Triclinic HgPF6Br from first principles

The starting structure is a calculated one from the Alexandria database (agm005095134).

HSE06+D3: hybrid DFT (VASP), gave the structure
r2SCAN+D3(BJ): meta-GGA DFT (our DFT code), relaxed for itself
HSE12+SOC: hybrid DFT (our DFT code), at the HSE06+D3 geometry

Computing times, on virtual CPUs of a shared AMD EPYC server
Method | k-points | One run
HSE06+D3 (VASP) | 4×3×3 | not given
r2SCAN+D3(BJ) (our DFT code) | 6×5×5 | 92 s on 1 CPU
GLLB-SC (GPAW) | 6×5×5 | not given
HSE12+SOC (our DFT code) | 4×3×3 | 6.5 min on 2 CPUs
One run is the wall time to compute the 9-atom cell from scratch, at fixed geometry with those k-points, plus any analysis of its bands, orbitals and charges, which differs between methods. Semilocal runs correct the energies, forces and stresses of HSE06+D3 (VASP) and HSE12+SOC (our DFT code) for a coarse k-mesh, and a single run's time leaves them out.

The formation energy's elemental references include the Br2 molecule and orthorhombic P. HSE06+D3 (VASP): In tests on layered crystals, this functional mostly had a layer's own lattice within 1%, but put the layers 2 to 3% too far apart. HSE12 is a refit of the screened hybrid HSE06, with more exact exchange. The HSE06+D3 k-mesh is coarse, which can put its gap about 0.05 eV off.

The crystal is triclinic, P1 (No. 1), with a = 4.609 Å, b = 5.394 Å, c = 5.961 Å, α = 92.3°, β = 90.1°, γ = 99.7°. Its sites are F (0.138, 0.373, 0.396), (0.189, 0.732, 0.626), (0.246, 0.356, 0.770), (0.739, 0.550, 0.487), (0.798, 0.175, 0.638), (0.847, 0.532, 0.861); P (0.991, 0.456, 0.623); Br (0.499, 0.938, 0.168); Hg (0.011, 0.006, 0.001).

Property | Method and value
Band gap (eV) | HSE06+D3 gives 3.25, r2SCAN+D3(BJ) gives 2.33, HSE12+SOC gives 3.63
Formation energy (eV/atom) | r2SCAN+D3(BJ) gives −2.283
Volume per atom (Å³) | HSE06+D3 gives 16.22, r2SCAN+D3(BJ) gives 15.60
Harmonic-mean electron mass (m_e) | HSE06+D3 gives 0.459, r2SCAN+D3(BJ) gives 0.456, HSE12+SOC gives 0.465

In HSE06+D3 the gap is indirect; the valence edge is mainly Br p; the conduction edge is mainly Hg s and Br p.

At 0 K, rVV10 in our DFT code finds no imaginary vibration at the zone centre, though the machine-learned potential PET-MAD-S 1.6+D3(BJ) finds a vibration that is very soft or unstable.